Relaxed structures: NbSe2

One point defect at a time was put into a sheet of strained NbSe2: Se vacancy; Nb vacancy. The perfect cell has 36 atoms. Its lattice was held, and the atoms relaxed.

A sheet of NbSe2, under +2.4% of biaxial strain in its plane, relaxed in PBEsol (GPAW):
36
Lattice="0 12.1337 0 -10.5081 -6.0668 0 0 0 16.3556" pbc="T T F"
Se -7.005 -4.045 6.533
Se -8.757 -1.011 6.533
Se -5.254 -1.011 6.533
Se -1.751 -1.011 6.533
Se -7.005 2.022 6.533
Se -3.503 2.022 6.533
Se 0 2.022 6.533
Se -8.757 5.056 6.533
Se -5.254 5.056 6.533
Se -1.751 5.056 6.533
Se -3.503 8.089 6.533
Se 0 8.089 6.533
Nb -8.757 -3.033 8.178
Nb -5.254 -3.033 8.178
Nb -7.005 0 8.178
Nb -3.503 0 8.178
Nb 0 0 8.178
Nb -8.757 3.033 8.178
Nb -5.254 3.033 8.178
Nb -1.751 3.033 8.178
Nb -7.005 6.067 8.178
Nb -3.503 6.067 8.178
Nb 0 6.067 8.178
Nb -1.751 9.1 8.178
Se -7.005 -4.045 9.822
Se -8.757 -1.011 9.822
Se -5.254 -1.011 9.822
Se -1.751 -1.011 9.822
Se -7.005 2.022 9.822
Se -3.503 2.022 9.822
Se 0 2.022 9.822
Se -8.757 5.056 9.822
Se -5.254 5.056 9.822
Se -1.751 5.056 9.822
Se -3.503 8.089 9.822
Se 0 8.089 9.822

A neutral Se vacancy in a sheet of NbSe2, under +2.4% of biaxial strain in its plane, 36-atom cell, relaxed in PBEsol (GPAW):
35
Lattice="0 12.1337 0 -10.5081 -6.0668 0 0 0 16.3556" pbc="T T F"
Se -8.741 -0.987 6.526
Se -5.197 -0.978 6.538
Se -3.532 2.024 6.526
Se -8.744 5.03 6.526
Se -5.311 5.089 6.538
Se -1.767 5.08 6.526
Se 0 8.023 6.538
Se -6.977 8.091 6.526
Se -1.764 11.097 6.526
Se -7.005 2.022 6.586
Se -3.503 8.089 6.586
Nb -5.264 -2.965 8.19
Nb -8.45 -2.856 8.221
Nb -6.951 -0.043 8.19
Nb -3.457 0.026 8.206
Nb -8.821 3.008 8.19
Nb -5.244 3.102 8.19
Nb -2.059 3.211 8.221
Nb -3.557 6.024 8.19
Nb 0 6.014 8.206
Nb -7.051 6.093 8.206
Nb -1.687 9.075 8.19
Nb 0 11.779 8.221
Se 0 2.022 9.028
Se -7.005 2.022 9.795
Se -3.503 8.089 9.795
Se -8.714 -0.961 9.889
Se -5.198 -0.979 9.851
Se -3.567 2.035 9.889
Se -8.735 4.993 9.889
Se -5.31 5.088 9.851
Se -1.794 5.106 9.889
Se 0 8.024 9.851
Se -6.941 8.101 9.889
Se -1.773 11.06 9.889

A neutral Nb vacancy in a sheet of NbSe2, under +2.4% of biaxial strain in its plane, 36-atom cell, relaxed in PBEsol (GPAW):
35
Lattice="0 12.1337 0 -10.5081 -6.0668 0 0 0 16.3556" pbc="T T F"
Se -1.871 -1.08 6.457
Se -8.755 -0.976 6.529
Se -5.285 -1.027 6.529
Se -6.976 2.003 6.529
Se 0 2.16 6.457
Se -8.638 4.987 6.457
Se -5.223 5.04 6.529
Se -1.753 5.091 6.529
Se -3.532 8.07 6.529
Se -7.059 -4.075 6.592
Se -3.449 1.992 6.592
Se 0 8.151 6.592
Nb -8.868 -3.006 8.178
Nb -5.23 -3.02 8.178
Nb -3.471 -0.111 8.178
Nb -7.005 0 8.178
Nb -5.278 3.047 8.178
Nb -8.677 3.116 8.178
Nb -1.64 3.061 8.178
Nb -7.037 5.956 8.178
Nb 0 6.04 8.178
Nb -3.503 6.067 8.178
Nb -1.831 9.183 8.178
Se -7.059 -4.075 9.764
Se -8.755 -0.976 9.827
Se -5.285 -1.027 9.827
Se -6.976 2.003 9.827
Se -3.449 1.992 9.764
Se -5.223 5.04 9.827
Se -1.753 5.091 9.827
Se -3.532 8.07 9.827
Se 0 8.151 9.764
Se -1.871 -1.08 9.899
Se 0 2.16 9.899
Se -8.638 4.987 9.899
